Relaxed structures: CoAu2SnIn

In CoAu2SnIn, the spins of the Co atoms were started parallel, alternating in sign from one plane of Co to the next, or absent. Indices refer to the conventional cell of the ordered crystal (P3m1). The atoms, the lattice and the sizes of the moments relaxed in each state.

CoAu2SnIn (P3m1), spins ferromagnetic, relaxed in PBEsol (VASP):
{"group": "P3m1", "cell": {"a": 4.463, "c": 5.431}, "sites": [["Au", "1b", "1/3", "2/3", 0.9296], ["Au", "1c", "2/3", "1/3", 0.175], ["Co", "1a", 0, 0, 0.8568], ["In", "1c", "2/3", "1/3", 0.6777], ["Sn", "1a", 0, 0, 0.361]]}

CoAu2SnIn (P3m1), spins ferromagnetic, relaxed in TM (VASP):
{"group": "P3m1", "cell": {"a": 4.479, "c": 5.427}, "sites": [["Au", "1b", "1/3", "2/3", 0.9182], ["Au", "1c", "2/3", "1/3", 0.1696], ["Co", "1a", 0, 0, 0.8717], ["In", "1c", "2/3", "1/3", 0.6724], ["Sn", "1a", 0, 0, 0.3681]]}

CoAu2SnIn (P3m1), spins alternating (0001) planes, relaxed in PBEsol (VASP):
{"group": "P3m1", "cell": {"a": 4.461, "c": 5.424}, "sites": [["Au", "1b", "1/3", "2/3", 0.824], ["Au", "1c", "2/3", "1/3", 0.069], ["Co", "1a", 0, 0, 0.1459], ["In", "1b", "1/3", "2/3", 0.3211], ["Sn", "1a", 0, 0, 0.64]]}

CoAu2SnIn (started in P3m1), spins alternating (10-10) planes, relaxed in PBEsol (VASP):
{"group": "Cm", "cell": {"a": 7.725, "b": 4.468, "c": 5.424, "beta": 90.14}, "sites": [["Au", "2a", 0.1668, 0.5, 0.8242], ["Au", "2a", 0.3332, 0, 0.0674], ["Co", "2a", 0.4993, 0.5, 0.1472], ["In", "2a", 0.1669, 0.5, 0.3212], ["Sn", "2a", 0.0003, 0, 0.6401]]}

CoAu2SnIn (started in P3m1), spins alternating (10-11) planes, relaxed in PBEsol (VASP):
{"group": "Cm", "cell": {"a": 7.733, "b": 4.455, "c": 5.422, "beta": 90.03}, "sites": [["Au", "2a", 0.1664, 0.5, 0.934], ["Au", "2a", 0.3338, 0, 0.1761], ["Co", "2a", 0.4997, 0.5, 0.8509], ["In", "2a", 0.3329, 0, 0.6793], ["Sn", "2a", 0.0006, 0, 0.3598]]}

CoAu2SnIn (P3m1), no spin, relaxed in PBEsol (VASP):
{"group": "P3m1", "cell": {"a": 4.458, "c": 5.42}, "sites": [["Au", "1b", "1/3", "2/3", 0.934], ["Au", "1c", "2/3", "1/3", 0.1762], ["Co", "1a", 0, 0, 0.8507], ["In", "1c", "2/3", "1/3", 0.6794], ["Sn", "1a", 0, 0, 0.3597]]}

CoAu2SnIn (P3m1), no spin, relaxed in rMS-RPBEl (VASP):
{"group": "P3m1", "cell": {"a": 4.483, "c": 5.437}, "sites": [["Au", "1b", "1/3", "2/3", 0.9344], ["Au", "1c", "2/3", "1/3", 0.177], ["Co", "1a", 0, 0, 0.8507], ["In", "1c", "2/3", "1/3", 0.6799], ["Sn", "1a", 0, 0, 0.358]]}

CoAu2SnIn (P3m1), no spin, relaxed in TM (VASP):
{"group": "P3m1", "cell": {"a": 4.462, "c": 5.409}, "sites": [["Au", "1b", "1/3", "2/3", 0.9349], ["Au", "1c", "2/3", "1/3", 0.1733], ["Co", "1a", 0, 0, 0.855], ["In", "1c", "2/3", "1/3", 0.6765], ["Sn", "1a", 0, 0, 0.3603]]}
